Relaxed structures: Fe2Pt5Zn

In Fe2Pt5Zn, the spins of the Fe atoms were started parallel, alternating in sign from one plane of Fe to the next, or absent. Indices refer to the conventional cell of the ordered crystal (I4/mmm). On the tetragonal axes of the simpler crystal in which Pt and Zn aren't told apart, (001) is of the type {001}, (100) is of the type {110} and (110) is of the type {100}. The atoms, the lattice and the sizes of the moments relaxed in each state.

Fe2Pt5Zn (I4/mmm), spins ferromagnetic, relaxed in r2SCAN (our DFT code):
{"group": "I4/mmm", "cell": {"a": 3.896, "c": 15.159}, "sites": [["Fe", "4e", 0, 0, 0.2518], ["Pt", "2a", 0, 0, 0], ["Pt", "8g", 0, 0.5, 0.1317], ["Zn", "2b", 0, 0, 0.5]]}

Fe2Pt5Zn (I4/mmm), spins ferromagnetic, relaxed in PBEsol (our DFT code):
{"group": "I4/mmm", "cell": {"a": 3.851, "c": 15.086}, "sites": [["Fe", "4e", 0, 0, 0.2513], ["Pt", "2a", 0, 0, 0], ["Pt", "8g", 0, 0.5, 0.132], ["Zn", "2b", 0, 0, 0.5]]}

Fe2Pt5Zn (I4/mmm), spins ferromagnetic, relaxed in mBEEF (VASP):
{"group": "I4/mmm", "cell": {"a": 3.846, "c": 15.051}, "sites": [["Fe", "4e", 0, 0, 0.2518], ["Pt", "2a", 0, 0, 0], ["Pt", "8g", 0, 0.5, 0.1304], ["Zn", "2b", 0, 0, 0.5]]}

Fe2Pt5Zn (I4/mmm), spins ferromagnetic, relaxed in r2SCAN+rVV10 (our DFT code):
{"group": "I4/mmm", "cell": {"a": 3.881, "c": 15.091}, "sites": [["Fe", "4e", 0, 0, 0.2517], ["Pt", "2a", 0, 0, 0], ["Pt", "8g", 0, 0.5, 0.1316], ["Zn", "2b", 0, 0, 0.5]]}

Fe2Pt5Zn (I4/mmm), spins alternating (001) planes, relaxed in r2SCAN (our DFT code):
{"group": "I4/mmm", "cell": {"a": 3.892, "c": 15.184}, "sites": [["Fe", "4e", 0, 0, 0.2515], ["Pt", "2a", 0, 0, 0], ["Pt", "8g", 0, 0.5, 0.1317], ["Zn", "2b", 0, 0, 0.5]]}

Fe2Pt5Zn (I4/mmm), spins alternating (001) planes, relaxed in PBEsol (our DFT code):
{"group": "I4/mmm", "cell": {"a": 3.845, "c": 15.135}, "sites": [["Fe", "4e", 0, 0, 0.2512], ["Pt", "2a", 0, 0, 0], ["Pt", "8g", 0, 0.5, 0.1321], ["Zn", "2b", 0, 0, 0.5]]}

Fe2Pt5Zn (I4/mmm), spins alternating (100) planes, relaxed in r2SCAN (our DFT code):
{"group": "I4/mmm", "cell": {"a": 3.931, "c": 14.924}, "sites": [["Fe", "4e", 0, 0, 0.2492], ["Pt", "2a", 0, 0, 0], ["Pt", "8g", 0, 0.5, 0.1337], ["Zn", "2b", 0, 0, 0.5]]}

Fe2Pt5Zn (I4/mmm), spins alternating (100) planes, relaxed in PBEsol (our DFT code):
{"group": "I4/mmm", "cell": {"a": 3.868, "c": 14.976}, "sites": [["Fe", "4e", 0, 0, 0.249], ["Pt", "2a", 0, 0, 0], ["Pt", "8g", 0, 0.5, 0.1334], ["Zn", "2b", 0, 0, 0.5]]}

Fe2Pt5Zn (started in I4/mmm), spins alternating (110) planes, relaxed in r2SCAN (our DFT code):
{"group": "Fmmm", "cell": {"a": 5.526, "b": 5.56, "c": 15.002}, "sites": [["Fe", "8i", 0, 0, 0.2507], ["Pt", "4a", 0, 0, 0], ["Pt", "16j", 0.25, 0.25, 0.1323], ["Zn", "4b", 0, 0, 0.5]]}

Fe2Pt5Zn (started in I4/mmm), spins alternating (110) planes, relaxed in PBEsol (our DFT code):
{"group": "Fmmm", "cell": {"a": 5.458, "b": 5.474, "c": 14.977}, "sites": [["Fe", "8i", 0, 0, 0.2504], ["Pt", "4a", 0, 0, 0], ["Pt", "16j", 0.25, 0.25, 0.1326], ["Zn", "4b", 0, 0, 0.5]]}

Fe2Pt5Zn (I4/mmm), no spin, relaxed in r2SCAN (our DFT code):
{"group": "I4/mmm", "cell": {"a": 3.799, "c": 15.274}, "sites": [["Fe", "4e", 0, 0, 0.2486], ["Pt", "2a", 0, 0, 0], ["Pt", "8g", 0, 0.5, 0.1357], ["Zn", "2b", 0, 0, 0.5]]}

Fe2Pt5Zn (I4/mmm), no spin, relaxed in PBEsol (our DFT code):
{"group": "I4/mmm", "cell": {"a": 3.785, "c": 15.158}, "sites": [["Fe", "4e", 0, 0, 0.2485], ["Pt", "2a", 0, 0, 0], ["Pt", "8g", 0, 0.5, 0.1353], ["Zn", "2b", 0, 0, 0.5]]}

Fe2Pt5Zn (I4/mmm), no spin, relaxed in mBEEF (VASP):
{"group": "I4/mmm", "cell": {"a": 3.753, "c": 15.133}, "sites": [["Fe", "4e", 0, 0, 0.2483], ["Pt", "2a", 0, 0, 0], ["Pt", "8g", 0, 0.5, 0.1352], ["Zn", "2b", 0, 0, 0.5]]}

Fe2Pt5Zn (I4/mmm), no spin, relaxed in r2SCAN+rVV10 (our DFT code):
{"group": "I4/mmm", "cell": {"a": 3.787, "c": 15.201}, "sites": [["Fe", "4e", 0, 0, 0.2486], ["Pt", "2a", 0, 0, 0], ["Pt", "8g", 0, 0.5, 0.1355], ["Zn", "2b", 0, 0, 0.5]]}
